Relaxed structures: MoTe4Br

Sheets with different numbers of layers were taken from layered MoTe4Br, stacked as in the bulk. Each sheet stands free in vacuum, and its atoms and in-plane lattice relaxed.

MoTe4Br (P-1), relaxed in PBE+D3(BJ) (GPAW):
{"group": "P-1", "cell": {"a": 6.793, "b": 7.682, "c": 7.688, "alpha": 111.57, "beta": 102.66, "gamma": 101.57}, "sites": [["Br", "2i", 0.2583, 0.4039, 0.5858], ["Mo", "2i", 0.2187, 0.0002, 0.9977], ["Te", "2i", 0.0395, 0.8899, 0.2441], ["Te", "2i", 0.1186, 0.3359, 0.1678], ["Te", "2i", 0.3912, 0.8532, 0.6846], ["Te", "2i", 0.4612, 0.7578, 0.0736]]}

MoTe4Br (P-1), relaxed in LDA (SIESTA):
{"group": "P-1", "cell": {"a": 6.774, "b": 7.686, "c": 7.721, "alpha": 111.81, "beta": 102.65, "gamma": 101.66}, "sites": [["Br", "2i", 0.2582, 0.4023, 0.5855], ["Mo", "2i", 0.2188, 0.0002, 0.998], ["Te", "2i", 0.0403, 0.8934, 0.2463], ["Te", "2i", 0.1207, 0.338, 0.1706], ["Te", "2i", 0.3886, 0.8474, 0.6839], ["Te", "2i", 0.461, 0.7564, 0.074]]}

A sheet of MoTe4Br (P-1), 1 layer, relaxed in PBE+D3(BJ) (GPAW):
12
Lattice="8.4306 -0.1739 0 -2.5979 6.2637 0 0 0 17.5112" pbc="T T F"
Te 5.637 6.009 6.455
Te -0.457 3.481 6.863
Br 2.376 4.656 7.001
Te 5.531 2.294 7.454
Te 1.987 0.824 7.966
Mo -0.57 1.374 8.756
Mo -2.028 4.889 8.756
Te 3.845 5.266 9.545
Te 0.301 3.796 10.057
Br 3.457 1.434 10.51
Te 6.29 2.609 10.648
Te 0.196 0.081 11.056

A sheet of MoTe4Br (P-1), 1 layer, relaxed in LDA (SIESTA):
12
Lattice="8.4161 -0.1655 0 -2.5877 6.239 0 0 0 17.5112" pbc="T T F"
Te 5.536 5.952 6.465
Te -0.471 3.461 6.846
Br 2.359 4.635 7.128
Te 5.49 2.277 7.492
Te 1.972 0.818 7.894
Mo -0.567 1.368 8.756
Mo -2.02 4.871 8.756
Te 3.856 5.256 9.617
Te 0.338 3.796 10.019
Br 3.469 1.439 10.384
Te 6.3 2.613 10.666
Te 0.293 0.121 11.046

A sheet of MoTe4Br (P-1), 2 layers, relaxed in PBE+D3(BJ) (GPAW):
24
Lattice="8.6161 -0.058 0 -2.5684 6.2806 0 0 0 23.883" pbc="T T F"
Te 5.573 6.028 6.468
Te -0.628 3.42 6.735
Br 2.424 4.716 7.42
Te 5.625 2.4 7.627
Te 1.873 0.778 7.674
Mo 8.042 1.322 8.713
Mo -2.008 4.909 8.728
Te 4.14 5.448 9.739
Te 0.427 3.834 9.816
Br 3.591 1.608 9.946
Te 6.691 2.816 10.718
Te 0.419 0.199 10.984
Te 1.331 5.981 12.899
Te 3.676 3.307 13.165
Br -1.84 4.572 13.937
Te 6.227 0.675 14.144
Te 1.323 2.346 14.067
Mo 3.758 1.272 15.155
Mo 2.324 4.801 15.17
Te -0.123 5.403 16.209
Te 4.742 3.723 16.256
Br 7.943 1.406 16.463
Te 2.379 2.761 17.148
Te 4.793 0.095 17.415

A sheet of MoTe4Br (P-1), 2 layers, relaxed in LDA (SIESTA):
24
Lattice="8.6112 -0.0449 0 -2.5575 6.2585 0 0 0 23.883" pbc="T T F"
Te 5.522 5.989 6.502
Te -0.64 3.393 6.734
Br 2.426 4.699 7.507
Te 1.87 0.767 7.666
Te 5.597 2.382 7.686
Mo 8.042 1.323 8.735
Mo 6.613 4.839 8.748
Te 0.464 3.83 9.792
Te 4.151 5.434 9.79
Br 3.592 1.594 9.922
Te 6.709 2.82 10.766
Te 0.482 0.213 11
Te 1.276 5.952 12.883
Te 3.661 3.301 13.117
Br -1.833 4.571 13.961
Te 6.218 0.687 14.093
Te 1.294 2.336 14.091
Mo 3.757 1.281 15.135
Mo 2.328 4.797 15.148
Te 4.773 3.739 16.197
Te -0.112 5.398 16.217
Br 7.943 1.421 16.376
Te 2.398 2.772 17.15
Te 4.847 0.131 17.381
